Relaxed structures: LaRuSi3

Films of LaRuSi3 with (100) faces were cut to different thicknesses. Each has the bulk's composition, and bare surfaces. Indices refer to the conventional cell of the ordered crystal (I4mm). The in-plane lattice was held at the bulk's, and all atoms relaxed.

The (100) surface of LaRuSi3 (I4mm), 4.3 Å film, relaxed in PBE (GPAW):
10
Lattice="9.9931 0 0 0 4.2786 0 0 0 15.1358" pbc="T T F"
Si 7.364 0 6.407
Ru 8.501 2.139 6.433
Si 2.402 0 6.59
Si 0.954 2.139 6.632
La 4.823 2.139 6.607
Si 5.95 0 8.504
La 9.819 0 8.528
Si 7.399 2.139 8.546
Ru 3.504 0 8.703
Si 2.367 2.139 8.729

The (100) surface of LaRuSi3 (I4mm), 6.4 Å film, relaxed in PBE (GPAW):
15
Lattice="9.9931 0 0 0 4.2786 0 0 0 17.2715" pbc="T T F"
Si 2.349 0 6.516
Si 0.928 2.139 6.538
Ru 8.468 2.139 6.548
Si 7.375 0 6.558
La 4.938 2.139 6.604
Ru 3.467 0 8.636
Si 5.864 0 8.636
La 9.92 0 8.636
Si 2.339 2.139 8.636
Si 7.422 2.139 8.636
Si 7.375 0 10.714
Si 0.928 2.139 10.733
La 4.938 2.139 10.667
Ru 8.468 2.139 10.723
Si 2.349 0 10.756

The (100) surface of LaRuSi3 (I4mm), 8.5 Å film, relaxed in PBE (GPAW):
20
Lattice="9.9931 0 0 0 4.2786 0 0 0 19.4073" pbc="T T F"
Si 2.323 0 6.519
Ru 8.466 2.139 6.531
Si 7.397 0 6.554
Si 0.905 2.139 6.558
La 4.924 2.139 6.633
Ru 3.456 0 8.65
Si 5.841 0 8.638
La 9.986 0 8.633
Si 7.41 2.139 8.61
Si 2.375 2.139 8.696
Si 7.371 0 10.711
Si 2.413 0 10.797
Si 0.845 2.139 10.769
La 4.989 2.139 10.775
Ru 8.453 2.139 10.758
Si 5.902 0 12.85
La 9.921 0 12.774
Ru 3.469 0 12.876
Si 2.401 2.139 12.853
Si 7.32 2.139 12.888
